Relaxed structures: GaAl6Sb7

In GaAl6Sb7, every Sb atom was replaced by P or As. Each began in the structure of GaAl6Sb7, and the atoms and the lattice relaxed within its symmetry.

GaAl6Sb7 (I-4m2), relaxed in r2SCAN (our DFT code):
{"group": "I-4m2", "cell": {"a": 4.373, "c": 43.034}, "sites": [["Al", "4e", 0, 0, 0.1426], ["Al", "4e", 0, 0, 0.2858], ["Al", "4e", 0, 0, 0.4289], ["Ga", "2a", 0, 0, 0], ["Sb", "2d", 0, 0.5, 0.75], ["Sb", "4f", 0, 0.5, 0.0354], ["Sb", "4f", 0, 0.5, 0.1784], ["Sb", "4f", 0, 0.5, 0.6069]]}

GaAl6Sb7 (I-4m2), relaxed in LDA (VASP):
{"group": "I-4m2", "cell": {"a": 4.341, "c": 42.614}, "sites": [["Al", "4e", 0, 0, 0.1425], ["Al", "4e", 0, 0, 0.2858], ["Al", "4e", 0, 0, 0.4292], ["Ga", "2a", 0, 0, 0], ["Sb", "2d", 0, 0.5, 0.75], ["Sb", "4f", 0, 0.5, 0.0351], ["Sb", "4f", 0, 0.5, 0.1783], ["Sb", "4f", 0, 0.5, 0.6067]]}

GaAl6Sb7 (I-4m2), relaxed in r2SCAN+rVV10 (our DFT code):
{"group": "I-4m2", "cell": {"a": 4.359, "c": 42.881}, "sites": [["Al", "4e", 0, 0, 0.1426], ["Al", "4e", 0, 0, 0.2858], ["Al", "4e", 0, 0, 0.429], ["Ga", "2a", 0, 0, 0], ["Sb", "2d", 0, 0.5, 0.75], ["Sb", "4f", 0, 0.5, 0.0353], ["Sb", "4f", 0, 0.5, 0.1784], ["Sb", "4f", 0, 0.5, 0.6068]]}

GaAl6P7 (I-4m2), relaxed in r2SCAN (our DFT code):
{"group": "I-4m2", "cell": {"a": 3.874, "c": 38.29}, "sites": [["Al", "4e", 0, 0, 0.1427], ["Al", "4e", 0, 0, 0.2858], ["Al", "4e", 0, 0, 0.4288], ["Ga", "2a", 0, 0, 0], ["P", "2d", 0, 0.5, 0.75], ["P", "4f", 0, 0.5, 0.0356], ["P", "4f", 0, 0.5, 0.1785], ["P", "4f", 0, 0.5, 0.6069]]}

GaAl6P7 (I-4m2), relaxed in LDA (VASP):
{"group": "I-4m2", "cell": {"a": 3.847, "c": 38.013}, "sites": [["Al", "4e", 0, 0, 0.1426], ["Al", "4e", 0, 0, 0.2858], ["Al", "4e", 0, 0, 0.429], ["Ga", "2a", 0, 0, 0], ["P", "2d", 0, 0.5, 0.75], ["P", "4f", 0, 0.5, 0.0354], ["P", "4f", 0, 0.5, 0.1784], ["P", "4f", 0, 0.5, 0.6068]]}

GaAl6P7 (I-4m2), relaxed in r2SCAN+rVV10 (our DFT code):
{"group": "I-4m2", "cell": {"a": 3.866, "c": 38.219}, "sites": [["Al", "4e", 0, 0, 0.1427], ["Al", "4e", 0, 0, 0.2858], ["Al", "4e", 0, 0, 0.4288], ["Ga", "2a", 0, 0, 0], ["P", "2d", 0, 0.5, 0.75], ["P", "4f", 0, 0.5, 0.0356], ["P", "4f", 0, 0.5, 0.1785], ["P", "4f", 0, 0.5, 0.6069]]}

GaAl6As7 (I-4m2), relaxed in r2SCAN (our DFT code):
{"group": "I-4m2", "cell": {"a": 4.017, "c": 39.683}, "sites": [["Al", "4e", 0, 0, 0.1428], ["Al", "4e", 0, 0, 0.2857], ["Al", "4e", 0, 0, 0.4287], ["As", "2d", 0, 0.5, 0.75], ["As", "4f", 0, 0.5, 0.0357], ["As", "4f", 0, 0.5, 0.1785], ["As", "4f", 0, 0.5, 0.6071], ["Ga", "2a", 0, 0, 0]]}

GaAl6As7 (I-4m2), relaxed in LDA (VASP):
{"group": "I-4m2", "cell": {"a": 3.993, "c": 39.415}, "sites": [["Al", "4e", 0, 0, 0.1427], ["Al", "4e", 0, 0, 0.2858], ["Al", "4e", 0, 0, 0.4289], ["As", "2d", 0, 0.5, 0.75], ["As", "4f", 0, 0.5, 0.0355], ["As", "4f", 0, 0.5, 0.1785], ["As", "4f", 0, 0.5, 0.6069], ["Ga", "2a", 0, 0, 0]]}

GaAl6As7 (I-4m2), relaxed in r2SCAN+rVV10 (our DFT code):
{"group": "I-4m2", "cell": {"a": 4.007, "c": 39.582}, "sites": [["Al", "4e", 0, 0, 0.1428], ["Al", "4e", 0, 0, 0.2857], ["Al", "4e", 0, 0, 0.4287], ["As", "2d", 0, 0.5, 0.75], ["As", "4f", 0, 0.5, 0.0357], ["As", "4f", 0, 0.5, 0.1785], ["As", "4f", 0, 0.5, 0.607], ["Ga", "2a", 0, 0, 0]]}
